Relaxed structures: MoAg

In MoAg, every Mo atom was replaced by Nb, Ta or W. Each began in the structure of MoAg, and the atoms and the lattice relaxed within its symmetry.

NbAg (Cmmm), unstable to distortion according to a learned potential, relaxed in PBEsol (VASP):
{"group": "Cmmm", "cell": {"a": 3.308, "b": 4.272, "c": 4.786}, "sites": [["Ag", "2a", 0, 0, 0], ["Nb", "2c", 0, 0.5, 0.5]]}

TaAg (Cmmm), unstable to distortion according to a learned potential, relaxed in PBEsol (VASP):
{"group": "Cmmm", "cell": {"a": 3.223, "b": 4.386, "c": 4.819}, "sites": [["Ag", "2a", 0, 0, 0], ["Ta", "2c", 0, 0.5, 0.5]]}
